Relaxed structures: YTaO4

One point defect at a time was put into YTaO4: Y vacancy; Ta-on-Y antisite; Ta vacancy. The perfect cell has 24 atoms. Its lattice was held, and the atoms relaxed.

A neutral Y vacancy in YTaO4 (P2/c), 24-atom cell, spin-polarized, relaxed in PBE (VASP):
23
Lattice="4.4029 0 5.4218 -5.1461 5.5392 -0.1388 -5.1461 -5.5392 -0.1388" pbc="T T T"
O -5.194 -3.14 -0.118
O -7.589 -2.35 -0.095
O -5.374 2.504 -0.047
O -7.86 0.473 0.321
O -2.433 0.327 0.567
Ta -6.618 1.592 1.147
Y -3.992 -1.27 1.191
Y -4.098 4.27 1.242
Ta -1.472 1.814 1.286
O -0.511 0.327 2.005
O -5.377 0.473 1.974
O -5.648 -2.35 2.39
O -2.717 -3.035 2.48
O -2.897 2.399 2.551
O -0.527 -2.438 2.739
O -2.884 5.071 2.954
O -3.103 -0.502 3.159
Ta -1.79 3.88 3.828
Y -4.417 1.281 3.858
Ta -1.898 -1.659 4.027
O -5.731 -0.502 4.557
O -0.804 -0.468 4.901
O 1.985 -2.438 5.255

A neutral Ta-on-Y antisite in YTaO4 (P2/c), 24-atom cell, spin-polarized, relaxed in PBE (VASP):
24
Lattice="4.4029 0 5.4218 -5.1461 5.5392 -0.1388 -5.1461 -5.5392 -0.1388" pbc="T T T"
O -7.505 -2.207 0.004
O -2.392 -2.333 0.083
O -7.85 0.539 0.382
O -2.758 0.656 0.401
Ta -6.618 1.748 1.147
Y -4.083 -1.218 1.158
Ta -1.472 1.823 1.286
Y -4.008 4.322 1.275
O -5.386 0.539 1.913
O -0.187 0.656 2.171
O -5.732 -2.207 2.291
O -0.553 -2.333 2.489
O -2.86 2.368 2.657
O -2.849 -3.361 2.823
O -3.058 -0.547 3.066
O 2.048 -0.512 3.4
Ta -1.902 -1.785 3.907
Y -4.417 1.211 3.858
Ta -1.786 3.755 3.948
Ta 0.729 0.936 3.997
O -5.776 -0.547 4.65
O -0.59 -0.512 4.594
O -0.838 2.179 5.032
O -0.828 -3.171 5.198

A neutral Ta vacancy in YTaO4 (P2/c), 24-atom cell, spin-polarized, relaxed in PBE (VASP):
23
Lattice="4.4029 0 5.4218 -5.1461 5.5392 -0.1388 -5.1461 -5.5392 -0.1388" pbc="T T T"
O -7.643 -2.638 -0.138
O -5.184 2.503 -0.127
O -5.253 -3.162 0.084
O -7.828 0.456 0.271
O -2.636 0.341 0.565
Ta -6.562 1.691 1.065
Y -4.045 -1.41 1.217
Y -4.045 4.302 1.217
Ta -1.529 1.691 1.368
O -5.455 0.341 1.868
O -0.263 0.456 2.162
O -2.838 -3.162 2.35
O -0.447 -2.638 2.571
O -5.626 -2.461 2.593
O -2.907 2.503 2.561
O -3.065 -0.199 2.938
O 2.137 -0.426 3.257
Y -4.53 1.37 3.87
Ta -1.844 3.866 3.928
Y 0.842 1.37 3.985
O -5.825 -0.426 4.598
O -0.623 -0.199 4.917
O 1.938 -2.461 5.262
